Relaxed structures: BaZrAs2O8

In BaZrAs2O8, a fraction x of the Ba atoms was replaced by Sr. Every composition used one cell of 24 atoms with 2 of these sites, and the atoms and the lattice relaxed.

BaZrAs2O8 (C2/m), relaxed in HSE06 (VASP):
{"group": "C2/m", "cell": {"a": 8.759, "b": 5.591, "c": 8.002, "beta": 92.61}, "sites": [["As", "4i", 0.1365, 0.5, 0.281], ["Ba", "2a", 0, 0, 0], ["O", "4i", 0.1968, 0.5, 0.0873], ["O", "4i", 0.2265, 0, 0.565], ["O", "8j", 0.0273, 0.2524, 0.3086], ["Zr", "2c", 0, 0, 0.5]]}

BaZrAs2O8 (C2/m), relaxed in PBEsol (Quantum ESPRESSO):
{"group": "C2/m", "cell": {"a": 8.655, "b": 5.615, "c": 7.955, "beta": 93.28}, "sites": [["As", "4i", 0.1318, 0.5, 0.2806], ["Ba", "2a", 0, 0, 0], ["O", "4i", 0.1952, 0.5, 0.0842], ["O", "4i", 0.2321, 0, 0.555], ["O", "8j", 0.0183, 0.2497, 0.3053], ["Zr", "2c", 0, 0, 0.5]]}

BaSrZr2As4O16 (C2/m), unstable to distortion according to a learned potential, relaxed in PBEsol (Quantum ESPRESSO):
{"group": "C2/m", "cell": {"a": 17.386, "b": 5.624, "c": 8.567, "beta": 116.91}, "sites": [["As", "4i", 0.134, 0.5, 0.0056], ["As", "4i", 0.1412, 0, 0.504], ["Ba", "2d", 0, 0.5, 0.5], ["O", "4i", 0.0338, 0.5, 0.8391], ["O", "4i", 0.0417, 0, 0.3335], ["O", "4i", 0.219, 0.5, 0.9553], ["O", "4i", 0.2275, 0, 0.4594], ["O", "8j", 0.1461, 0.2449, 0.1285], ["O", "8j", 0.1532, 0.2472, 0.6343], ["Sr", "2a", 0, 0, 0], ["Zr", "4i", 0.2488, 0, 0.2449]]}

SrZrAs2O8 (C2/m), relaxed in PBEsol (Quantum ESPRESSO):
{"group": "C2/m", "cell": {"a": 8.493, "b": 5.632, "c": 7.562, "beta": 91.78}, "sites": [["As", "4i", 0.1349, 0.5, 0.2703], ["O", "4i", 0.2107, 0.5, 0.068], ["O", "4i", 0.2364, 0, 0.5509], ["O", "8j", 0.0191, 0.2482, 0.2929], ["Sr", "2a", 0, 0, 0], ["Zr", "2c", 0, 0, 0.5]]}
